Relaxed structures: Pb4SnS3Te2

In Pb4SnS3Te2, every Pb atom was replaced by Mg, Ge or Cd. Each began in the structure of Pb4SnS3Te2, and the atoms and the lattice relaxed within its symmetry.

Pb4SnS3Te2 (I4mm), unstable to distortion according to a learned potential, relaxed in LDA (VASP):
{"group": "I4mm", "cell": {"a": 4.304, "c": 30.132}, "sites": [["Pb", "2a", 0, 0, 0.2071], ["Pb", "2a", 0, 0, 0.3999], ["Pb", "2a", 0, 0, 0.5899], ["Pb", "2a", 0, 0, 0.8044], ["S", "2a", 0, 0, 0.3044], ["S", "2a", 0, 0, 0.4957], ["S", "2a", 0, 0, 0.9031], ["Sn", "2a", 0, 0, 0.9939], ["Te", "2a", 0, 0, 0.101], ["Te", "2a", 0, 0, 0.7005]]}

Cd4SnS3Te2 (I4mm), held on the lattice of Pb4SnS3Te2, relaxed in LDA (VASP):
{"group": "I4mm", "cell": {"a": 4.3, "c": 30.159}, "sites": [["Cd", "2a", 0, 0, 0.229], ["Cd", "2a", 0, 0, 0.3975], ["Cd", "2a", 0, 0, 0.5732], ["Cd", "2a", 0, 0, 0.8127], ["S", "2a", 0, 0, 0.3151], ["S", "2a", 0, 0, 0.4834], ["S", "2a", 0, 0, 0.8964], ["Sn", "2a", 0, 0, 0.9843], ["Te", "2a", 0, 0, 0.0889], ["Te", "2a", 0, 0, 0.7196]]}
